Crystal record: TiPtSi2 (Cmcm)

TiPtSi2 was derived from ZrPtSi2 (Cmcm) by replacing Zr by Ti.

We optimised the atoms and lattice with plane-wave r2SCAN in our DFT code, keeping the symmetry. For comparison we relaxed it with the hybrid HSE06 (our DFT code), the machine-learned potential SevenNet-0 and the hybrid HSEsol (our DFT code).

Computing times, on virtual CPUs of a shared AMD EPYC server
Method | k-points | One run
r2SCAN (our DFT code) | 9×9×9 | 79 s on 1 CPU
r2SCAN (VASP) | 9×9×9 | not given
MS-PBEl (VASP) | 9×9×9 | not given
r2SCAN+SOC (our DFT code) | 9×9×9 | 1.8 min on 2 CPUs
HSE06 (our DFT code) | 9×9×9 | 55 s on 12 CPUs
HSEsol (our DFT code) | 9×9×9 | 49 s on 12 CPUs
SevenNet-0 | n/a | under 1 s on 1 CPU
One run is the wall time to compute the 8-atom cell from scratch, at fixed geometry with those k-points, plus any analysis of its bands, orbitals and charges, which differs between methods.

HSE06 tends to make a metal's bands too wide and its moments too large, so a GGA is often nearer to measurement. HSEsol tends to make a metal's bands too wide and its moments too large, so a GGA is often nearer to measurement. HSEsol is HSE06's screened hybrid on PBEsol in place of PBE. The density of states is a broadened average over interpolated bands, and can be 20% or more from the value at the Fermi level itself.

Formation energy (eV/atom): r2SCAN gives −0.685, HSE06 gives −0.729, SevenNet-0 gives −0.633
Volume per atom (Å³): r2SCAN gives 15.37, HSE06 gives 15.19, SevenNet-0 gives 15.93, HSEsol gives 14.90
Bulk modulus (GPa): SevenNet-0 gives 127
Density of states within 0.4 eV of E_F (states/eV per atom): r2SCAN gives 0.31, HSE06 gives 0.22, HSEsol gives 0.22

It has no band gap in r2SCAN, and the states at the Fermi level are mainly Ti d. It has none in HSE06 or HSEsol either.

At 0 K, PBEsol in our DFT code finds no imaginary vibration at the zone centre, though SevenNet-0 finds a vibration that is very soft or unstable.

The crystal is orthorhombic (Cmcm). Its primitive cell in POSCAR format:
TiPtSi2
1.0
3.58 0 0
0 0 3.803
1.79 -9.0334 0
Si Ti Pt
4 2 2
Direct
0.4637 0.75 0.0727
0.5363 0.25 0.9273
0.7457 0.75 0.5085
0.2543 0.25 0.4915
0.0731 0.75 0.8537
0.9269 0.25 0.1463
0.3348 0.75 0.3304
0.6652 0.25 0.6696